Relaxed structures: K2Pb2AsSb

In K2Pb2AsSb, one Sb atom in 4 was replaced by Ge, Se or Bi. All runs used one cell of 24 atoms, in which the atoms and the lattice relaxed.

K2Pb2AsSb (P3m1), relaxed in r2SCAN (our DFT code):
{"group": "P3m1", "cell": {"a": 4.452, "c": 12.52}, "sites": [["As", "1c", "2/3", "1/3", 0.163], ["K", "1b", "1/3", "2/3", 0.9984], ["K", "1c", "2/3", "1/3", 0.4774], ["Pb", "1a", 0, 0, 0.266], ["Pb", "1a", 0, 0, 0.7822], ["Sb", "1b", "1/3", "2/3", 0.6634]]}

K2Pb2AsSb (P3m1), relaxed in PBEsol (our DFT code):
{"group": "P3m1", "cell": {"a": 4.411, "c": 12.425}, "sites": [["As", "1b", "1/3", "2/3", 0.8379], ["K", "1a", 0, 0, 0.0011], ["K", "1b", "1/3", "2/3", 0.5222], ["Pb", "1c", "2/3", "1/3", 0.2173], ["Pb", "1c", "2/3", "1/3", 0.7338], ["Sb", "1a", 0, 0, 0.3372]]}

K2Pb2AsSb (P3m1), relaxed in optB88-vdW (CP2K):
{"group": "P3m1", "cell": {"a": 4.532, "c": 12.314}, "sites": [["As", "1b", "1/3", "2/3", 0.8391], ["K", "1a", 0, 0, 0.0005], ["K", "1b", "1/3", "2/3", 0.5222], ["Pb", "1c", "2/3", "1/3", 0.2166], ["Pb", "1c", "2/3", "1/3", 0.7323], ["Sb", "1a", 0, 0, 0.3389]]}

Ge substituting for Sb in K2Pb2AsSb (P3m1), 1 in 4, relaxed in r2SCAN (our DFT code):
{"group": "P3m1", "cell": {"a": 8.824, "c": 12.525}, "sites": [["As", "1c", "2/3", "1/3", 0.1646], ["As", "3d", 0.1676, 0.3351, 0.1626], ["Ge", "1a", 0, 0, 0.6573], ["K", "1a", 0, 0, 0.0009], ["K", "1c", "2/3", "1/3", 0.4759], ["K", "3d", 0.1643, 0.3285, 0.4834], ["K", "3d", 0.5025, 0.0049, 0.9927], ["Pb", "1b", "1/3", "2/3", 0.268], ["Pb", "1b", "1/3", "2/3", 0.7828], ["Pb", "3d", 0.3096, 0.1548, 0.7788], ["Pb", "3d", 0.3314, 0.1657, 0.2663], ["Sb", "3d", 0.502, 0.0041, 0.667]]}

Ge substituting for Sb in K2Pb2AsSb (P3m1), 1 in 4, relaxed in PBEsol (our DFT code):
{"group": "P3m1", "cell": {"a": 8.735, "c": 12.45}, "sites": [["As", "1c", "2/3", "1/3", 0.1637], ["As", "3d", 0.1677, 0.3355, 0.1617], ["Ge", "1a", 0, 0, 0.6548], ["K", "1a", 0, 0, 0.0021], ["K", "1c", "2/3", "1/3", 0.4756], ["K", "3d", 0.1649, 0.3298, 0.4839], ["K", "3d", 0.5025, 0.0049, 0.9927], ["Pb", "1b", "1/3", "2/3", 0.2682], ["Pb", "1b", "1/3", "2/3", 0.7828], ["Pb", "3d", 0.3075, 0.1537, 0.7797], ["Pb", "3d", 0.3312, 0.1656, 0.2664], ["Sb", "3d", 0.5029, 0.0058, 0.667]]}

Ge substituting for Sb in K2Pb2AsSb (P3m1), 1 in 4, relaxed in optB88-vdW (CP2K):
{"group": "P3m1", "cell": {"a": 8.975, "c": 12.373}, "sites": [["As", "1c", "2/3", "1/3", 0.1635], ["As", "3d", 0.1676, 0.3352, 0.1604], ["Ge", "1a", 0, 0, 0.6558], ["K", "1a", 0, 0, 0.0018], ["K", "1c", "2/3", "1/3", 0.4762], ["K", "3d", 0.1642, 0.3285, 0.483], ["K", "3d", 0.5028, 0.0057, 0.9946], ["Pb", "1b", "1/3", "2/3", 0.2693], ["Pb", "1b", "1/3", "2/3", 0.7838], ["Pb", "3d", 0.3123, 0.1562, 0.7804], ["Pb", "3d", 0.3309, 0.1655, 0.2678], ["Sb", "3d", 0.5017, 0.0035, 0.6642]]}

Se substituting for Sb in K2Pb2AsSb (P3m1), 1 in 4, relaxed in r2SCAN (our DFT code):
{"group": "P3m1", "cell": {"a": 8.87, "c": 12.593}, "sites": [["As", "1c", "2/3", "1/3", 0.165], ["As", "3d", 0.1671, 0.3342, 0.1636], ["K", "1a", 0, 0, 0.0032], ["K", "1c", "2/3", "1/3", 0.4725], ["K", "3d", 0.0016, 0.5008, 0.0024], ["K", "3d", 0.1608, 0.3216, 0.4804], ["Pb", "1b", "1/3", "2/3", 0.2685], ["Pb", "1b", "1/3", "2/3", 0.7817], ["Pb", "3d", 0.3309, 0.1655, 0.2662], ["Pb", "3d", 0.3313, 0.1656, 0.7767], ["Sb", "3d", 0.0004, 0.5002, 0.6604], ["Se", "1a", 0, 0, 0.6612]]}

Se substituting for Sb in K2Pb2AsSb (P3m1), 1 in 4, relaxed in PBEsol (our DFT code):
{"group": "P3m1", "cell": {"a": 8.792, "c": 12.463}, "sites": [["As", "1c", "2/3", "1/3", 0.1639], ["As", "3d", 0.1672, 0.3344, 0.163], ["K", "1a", 0, 0, 0.0032], ["K", "1c", "2/3", "1/3", 0.4733], ["K", "3d", 0.0018, 0.5009, 0.002], ["K", "3d", 0.1606, 0.3212, 0.4808], ["Pb", "1b", "1/3", "2/3", 0.2689], ["Pb", "1b", "1/3", "2/3", 0.7819], ["Pb", "3d", 0.3311, 0.1656, 0.7776], ["Pb", "3d", 0.3312, 0.1656, 0.2663], ["Sb", "3d", 0.0005, 0.5003, 0.6595], ["Se", "1a", 0, 0, 0.6624]]}

Se substituting for Sb in K2Pb2AsSb (P3m1), 1 in 4, relaxed in optB88-vdW (CP2K):
{"group": "P3m1", "cell": {"a": 9.039, "c": 12.333}, "sites": [["As", "1c", "2/3", "1/3", 0.1625], ["As", "3d", 0.1671, 0.3341, 0.1617], ["K", "1a", 0, 0, 0.0016], ["K", "1c", "2/3", "1/3", 0.4728], ["K", "3d", 0.0017, 0.5009, 0.0027], ["K", "3d", 0.159, 0.3181, 0.4818], ["Pb", "1b", "1/3", "2/3", 0.271], ["Pb", "1b", "1/3", "2/3", 0.7828], ["Pb", "3d", 0.331, 0.1655, 0.2676], ["Pb", "3d", 0.3349, 0.1674, 0.7787], ["Sb", "3d", 0.0004, 0.5002, 0.6575], ["Se", "1a", 0, 0, 0.661]]}

Bi substituting for Sb in K2Pb2AsSb (P3m1), 1 in 4, relaxed in r2SCAN (our DFT code):
{"group": "P3m1", "cell": {"a": 8.934, "c": 12.51}, "sites": [["As", "1c", "2/3", "1/3", 0.1643], ["As", "3d", 0.1664, 0.3328, 0.1629], ["Bi", "1a", 0, 0, 0.6611], ["K", "1a", 0, 0, 0.9973], ["K", "1c", "2/3", "1/3", 0.4782], ["K", "3d", 0.1691, 0.3381, 0.4757], ["K", "3d", 0.5003, 0.0007, 0.9993], ["Pb", "1b", "1/3", "2/3", 0.2646], ["Pb", "1b", "1/3", "2/3", 0.7824], ["Pb", "3d", 0.3329, 0.1664, 0.2663], ["Pb", "3d", 0.338, 0.169, 0.7834], ["Sb", "3d", 0.5, 0, 0.6637]]}

Bi substituting for Sb in K2Pb2AsSb (P3m1), 1 in 4, relaxed in PBEsol (our DFT code):
{"group": "P3m1", "cell": {"a": 8.852, "c": 12.417}, "sites": [["As", "1c", "2/3", "1/3", 0.1636], ["As", "3d", 0.1663, 0.3326, 0.1619], ["Bi", "1a", 0, 0, 0.6611], ["K", "1a", 0, 0, 0.9976], ["K", "1c", "2/3", "1/3", 0.4785], ["K", "3d", 0.1691, 0.3382, 0.4759], ["K", "3d", 0.5004, 0.0007, 0], ["Pb", "1b", "1/3", "2/3", 0.2645], ["Pb", "1b", "1/3", "2/3", 0.7829], ["Pb", "3d", 0.3327, 0.1664, 0.2664], ["Pb", "3d", 0.3387, 0.1694, 0.784], ["Sb", "3d", 0.0001, 0.5001, 0.663]]}

Bi substituting for Sb in K2Pb2AsSb (P3m1), 1 in 4, relaxed in optB88-vdW (CP2K):
{"group": "P3m1", "cell": {"a": 9.095, "c": 12.304}, "sites": [["As", "1c", "2/3", "1/3", 0.1626], ["As", "3d", 0.1663, 0.3326, 0.1607], ["Bi", "1a", 0, 0, 0.6585], ["K", "1a", 0, 0, 0.9985], ["K", "1c", "2/3", "1/3", 0.4784], ["K", "3d", 0.1694, 0.3389, 0.476], ["K", "3d", 0.5005, 0.0011, 0.0007], ["Pb", "1b", "1/3", "2/3", 0.2658], ["Pb", "1b", "1/3", "2/3", 0.7838], ["Pb", "3d", 0.3327, 0.1663, 0.2681], ["Pb", "3d", 0.3375, 0.1687, 0.7844], ["Sb", "3d", 0.5, 0.0001, 0.6614]]}
